Cs5F4Cl (C2/m)

The starting structure is a calculated one from the Alexandria database (agm006126748).

How was it computed?
r2SCAN: meta-GGA DFT (our DFT code), gave the structure
HSE06: hybrid DFT (VASP), at the r2SCAN geometry
PBEsol: plane-wave DFT (our DFT code), relaxed for itself
HISS+SOC: hybrid DFT (our DFT code), at the r2SCAN geometry

Computing times, on virtual CPUs of a shared AMD EPYC server
Method | k-points | One run
r2SCAN (our DFT code) | 6×6×6 | 2.1 min on 1 CPU
PBEsol (our DFT code) | 6×6×6 | 59 s on 1 CPU
rMS-RPBEl (VASP) | 6×6×6 | not given
r2SCAN+D3(BJ)-ATM (our DFT code) | 6×6×6 | 87 s on 1 CPU
HISS+SOC (our DFT code) | 3×3×3 | 2.8 min on 4 CPUs
HSE06 (VASP) | 3×3×3 | not given
One run is the wall time to compute the 10-atom cell from scratch, at fixed geometry with those k-points, plus any analysis of its bands, orbitals and charges, which differs between methods.

HISS is a doubly range-separated hybrid on PBE, with exact exchange only at middle range.

Where are the atoms?
Monoclinic, C2/m (No. 12), with a = 14.474 Å, b = 4.354 Å, c = 10.913 Å, β = 119.3°
F 4i (0.2011, 0, 0.2829), 4i (0.4071, 0, 0.1007)
Cl 2c (0, 0, 1/2)
Cs 2a (0, 0, 0), 4i (0.7921, 0, 0.1780), 4i (0.6138, 0, 0.3770)

What does the calculation predict?
Property | Method and value
Band gap (eV) | r2SCAN gives 5.80, HSE06 gives 6.54, PBEsol gives 5.15, HISS+SOC gives 7.18
Formation energy (eV/atom) | r2SCAN gives −2.711, PBEsol gives −2.512
Volume per atom (Å³) | r2SCAN gives 29.99, PBEsol gives 29.11
Mean static permittivity | r2SCAN gives 10.0, PBEsol gives 12.9
Bulk modulus (GPa) | PBEsol gives 19
Harmonic-mean electron mass (m_e) | r2SCAN gives 0.424, PBEsol gives 0.407
Mean electronic permittivity | r2SCAN gives 2.31, PBEsol gives 2.46
Shear modulus (GPa) | PBEsol gives 9

In r2SCAN the valence edge is mainly Cl p; the conduction edge is mainly Cs s. Local-orbital LDA in the program SIESTA disagrees on the volume per atom, giving 26.00 Å³.

What is known of its stability?
At 0 K, r2SCAN finds no imaginary vibration at the zone centre.